Relaxed structures: PbGe5C2

Hydrostatic pressure was applied to PbGe5C2. The atoms and the lattice relaxed at each pressure.

PbGe5C2 (P3m1), at 0.5 GPa, relaxed in rev-vdW-DF2 (VASP):
{"group": "P3m1", "cell": {"a": 3.528, "c": 27.866}, "sites": [["C", "1a", 0, 0, 0.2419], ["C", "1a", 0, 0, 0.6693], ["C", "1b", "1/3", "2/3", 0.5765], ["C", "1c", "2/3", "1/3", 0.335], ["Ge", "1a", 0, 0, 0.0837], ["Ge", "1a", 0, 0, 0.3129], ["Ge", "1a", 0, 0, 0.4473], ["Ge", "1a", 0, 0, 0.7412], ["Ge", "1b", "1/3", "2/3", 0.1305], ["Ge", "1b", "1/3", "2/3", 0.2191], ["Ge", "1b", "1/3", "2/3", 0.6474], ["Ge", "1c", "2/3", "1/3", 0.4068], ["Ge", "1c", "2/3", "1/3", 0.7869], ["Ge", "1c", "2/3", "1/3", 0.8767], ["Pb", "1a", 0, 0, 0.5443], ["Pb", "1a", 0, 0, 0.9804]]}

PbGe5C2 (P3m1), at 1 GPa, relaxed in rev-vdW-DF2 (VASP):
{"group": "P3m1", "cell": {"a": 3.52, "c": 27.81}, "sites": [["C", "1a", 0, 0, 0.2417], ["C", "1a", 0, 0, 0.6695], ["C", "1b", "1/3", "2/3", 0.5767], ["C", "1c", "2/3", "1/3", 0.3349], ["Ge", "1a", 0, 0, 0.0833], ["Ge", "1a", 0, 0, 0.3128], ["Ge", "1a", 0, 0, 0.4474], ["Ge", "1a", 0, 0, 0.7414], ["Ge", "1b", "1/3", "2/3", 0.1303], ["Ge", "1b", "1/3", "2/3", 0.2188], ["Ge", "1b", "1/3", "2/3", 0.6477], ["Ge", "1c", "2/3", "1/3", 0.4068], ["Ge", "1c", "2/3", "1/3", 0.7872], ["Ge", "1c", "2/3", "1/3", 0.877], ["Pb", "1a", 0, 0, 0.5444], ["Pb", "1a", 0, 0, 0.9801]]}

PbGe5C2 (P3m1), at 1.5 GPa, relaxed in rev-vdW-DF2 (VASP):
{"group": "P3m1", "cell": {"a": 3.511, "c": 27.757}, "sites": [["C", "1a", 0, 0, 0.2415], ["C", "1a", 0, 0, 0.6697], ["C", "1b", "1/3", "2/3", 0.5768], ["C", "1c", "2/3", "1/3", 0.3348], ["Ge", "1a", 0, 0, 0.0829], ["Ge", "1a", 0, 0, 0.3127], ["Ge", "1a", 0, 0, 0.4475], ["Ge", "1a", 0, 0, 0.7417], ["Ge", "1b", "1/3", "2/3", 0.13], ["Ge", "1b", "1/3", "2/3", 0.2186], ["Ge", "1b", "1/3", "2/3", 0.6478], ["Ge", "1c", "2/3", "1/3", 0.4067], ["Ge", "1c", "2/3", "1/3", 0.7876], ["Ge", "1c", "2/3", "1/3", 0.8774], ["Pb", "1a", 0, 0, 0.5444], ["Pb", "1a", 0, 0, 0.9798]]}
